Tetragonal CsCaTlF4 from first principles

CsCaTlF4 was built from CsMgTlF4 (I4mm) by replacing Mg by Ca.

Structure relaxed by r2SCAN in our DFT code. Also run on that structure: G0W0@PBEsol (VASP) and the hybrid DD-r2SCANH+SOC (our DFT code). Relaxed separately: PBEsol (our DFT code).

Computing times, on virtual CPUs of a shared AMD EPYC server
Method | k-points | One run
r2SCAN (our DFT code) | 6×6×6 | 48 s on 1 CPU
PBEsol (our DFT code) | 6×6×6 | 30 s on 1 CPU
DD-r2SCANH+SOC (our DFT code) | 3×3×3 | 3.6 min on 2 CPUs
HSE06 (our DFT code) | 4×4×4 | 68 s on 1 CPU
G0W0@PBEsol (VASP) | 4×4×4 | not given
evGW0@r2SCAN (VASP) | 2×2×2 | not given
G0W0+BSE (VASP) | 5×5×5 | not given
One run is the wall time to compute the 7-atom cell from scratch, at fixed geometry with those k-points, plus any analysis of its bands, orbitals and charges, which differs between methods. One run of DD-r2SCANH+SOC (our DFT code) leaves out the run for its permittivity. Semilocal runs correct the energies, forces and stresses of HSE06 (our DFT code) for a coarse k-mesh, and a single run's time leaves them out. The time of a method with +BSE in its name includes its semilocal bands and screening, but not the run whose gap it borrows.

A machine-learned potential finds that this structure, once disturbed, distorts and gains at least 9 meV per atom. The G0W0@PBEsol gap is rough, as its basis and k-mesh aren't fully converged. DD-r2SCANH is a dielectric-dependent global hybrid on r2SCAN, whose share of exact exchange is 1/ε∞. By the cell's electronic permittivity in r2SCAN, 1/ε∞ is 38.6%.

The crystal is tetragonal, I4mm (No. 107), with a = 4.447 Å, c = 14.416 Å. Its sites are F 2a (0, 0, 0.4989), 2a (0, 0, 0.1870), 4b (0, 1/2, 0.3367); Ca 2a (0, 0, 0.3407); Cs 2a (0, 0, 0.9927); Tl 2a (0, 0, 0.6941). Ca has 6 F at 2.22 to 2.28 Å.

Property | r2SCAN | G0W0@PBEsol | PBEsol | DD-r2SCANH+SOC
Band gap (eV) | 4.92 | 6.87 | 4.39 | 7.39
Formation energy (eV/atom) | −3.156 | n/a | −2.915 | n/a
Volume per atom (Å³) | 20.36 | n/a | 19.98 | n/a
Harmonic-mean electron mass (m_e) | 0.769 | n/a | 0.761 | n/a
Harmonic-mean hole mass (m_e) | 1.72 | n/a | 1.70 | n/a
Mean electronic permittivity | 2.59 | n/a | 2.76 | n/a

In r2SCAN the gap is direct; the valence edge is mainly F p and Tl s; the conduction edge is mainly Tl p. The self-consistent evGW0@r2SCAN in the program VASP gives a band gap of 7.47 eV. AK13 in the program VASP disagrees on the harmonic-mean electron mass, giving 1.065 m_e. Excitons were added by the Bethe-Salpeter equation (G0W0+BSE, in VASP), on PBEsol bands moved rigidly to the gap of G0W0@PBEsol. In tests, such excitons' binding energies lay up to 35% above those of published calculations. The ions are held still. In a polar crystal their screening weakens the real binding, at times severalfold if it is well under 1 eV. The equation's k-mesh and limited bands can put its refractive index 5% off, or 10% near the absorption edge. Too narrow a borrowed gap puts the excitons too low by as much, and an index too high. In G0W0+BSE, the lowest direct exciton's binding energy is 1.12 eV, the lowest bright exciton's energy is 5.75 eV and the mean refractive index at 589 nm is 1.70. The binding energy counts from the smallest direct gap, and that exciton is bright.

At 0 K, r2SCAN finds it unstable, with imaginary vibration at the zone centre (down to 64i cm⁻¹).